Relaxed structures: CePt2

The amount of La in CePt2 was varied, by putting it in place of one Ce atom in cells of 24 and 12 atoms. In each cell the atoms and the lattice relaxed.

CePt2 (Fd-3m), spin-polarized, relaxed in r2SCAN (VASP) (doubtful: the cells may be in different spin or electronic states, so their differences needn't come from the stated change):
{"group": "Fd-3m", "origin": 2, "cell": {"a": 7.721}, "sites": [["Ce", "8a", 0.125, 0.125, 0.125], ["Pt", "16d", 0, 0, 0.5]]}

La substituting for Ce in CePt2 (Fd-3m), 25% La, spin-polarized, relaxed in PBEsol (GPAW):
{"group": "P-4m2", "cell": {"a": 5.43, "c": 7.68}, "sites": [["Ce", "1a", 0, 0, 0], ["Ce", "2g", 0, 0.5, 0.7541], ["La", "1c", 0.5, 0.5, 0.5], ["Pt", "4j", 0, 0.2483, 0.3737], ["Pt", "4k", 0.2489, 0.5, 0.1235]]}

La substituting for Ce in CePt2 (Fd-3m), 25% La, spin-polarized, relaxed in r2SCAN (VASP) (doubtful):
{"group": "P-4m2", "cell": {"a": 5.499, "c": 7.773}, "sites": [["Ce", "1a", 0, 0, 0], ["Ce", "2g", 0, 0.5, 0.7526], ["La", "1c", 0.5, 0.5, 0.5], ["Pt", "4j", 0, 0.249, 0.3743], ["Pt", "4k", 0.2493, 0.5, 0.1242]]}
